Cubic LaPd4Hg from first principles

LaPd4Hg was derived from LaPd4Zn (Cmmm; itself a constructed crystal) by relaxing it anew from a structure of space group F-43m, then replacing Zn by Hg.

VASP relaxed the cell in PBEsol, with PBE PAW potentials (Pd, La, Hg), a 450 eV cutoff, Gaussian smearing of 0.1 eV. A copy was also relaxed with the hybrid HSE06 (VASP), the machine-learned potential PET-OMat-S and r2SCAN (VASP).

Computing times, on virtual CPUs of a shared Intel Xeon server
Method | k-points | One run
PBEsol (VASP) | 8×8×8 | 52 s on 1 CPU
r2SCAN (VASP) | 8×8×8 | 2.5 min on 2 CPUs
HSE06 (VASP) | 6×6×6 | 7.9 min on 16 CPUs
PET-OMat-S | n/a | under 1 s on 1 CPU
One run is the wall time to compute the 6-atom cell from scratch, at fixed geometry with those k-points, plus any analysis of its bands, orbitals and charges, which differs between methods. HSE06 (VASP) takes its exact exchange from every second k-point along each axis.

HSE06 tends to make a metal's bands too wide and its moments too large, so a GGA is often nearer to measurement. The density of states is a broadened average over interpolated bands, and can be 20% or more from the value at the Fermi level itself.

The crystal is cubic (F-43m). Its primitive cell in extended XYZ format, in Å:
6
Lattice="0 3.7909 3.7909 3.7909 0 3.7909 3.7909 3.7909 0" pbc="T T T"
Hg 5.686 5.686 5.686
Pd 4.734 2.847 4.734
Pd 4.734 4.734 2.847
Pd 2.847 2.847 2.847
Pd 2.847 4.734 4.734
La 0 0 0

Property | Method and value
Formation energy (eV/atom) | PBEsol gives −0.652, HSE06 gives −0.810, PET-OMat-S gives −0.656, r2SCAN gives −0.688
Volume per atom (Å³) | PBEsol gives 18.16, HSE06 gives 18.82, PET-OMat-S gives 19.17, r2SCAN gives 18.80
Bulk modulus (GPa) | PBEsol gives 137, PET-OMat-S gives 115, r2SCAN gives 125
Density of states at E_F (states/eV per atom) | PBEsol gives 0.41, HSE06 gives 0.28, r2SCAN gives 0.40
Shear modulus (GPa) | PBEsol gives 49, PET-OMat-S gives 43, r2SCAN gives 41
Debye temperature from elasticity (K) | PBEsol gives 260, PET-OMat-S gives 245, r2SCAN gives 239

It has no band gap in PBEsol, and the states at the Fermi level are mainly Pd d. It has none in HSE06 either.

At 0 K, PBEsol finds no imaginary vibration at the zone centre.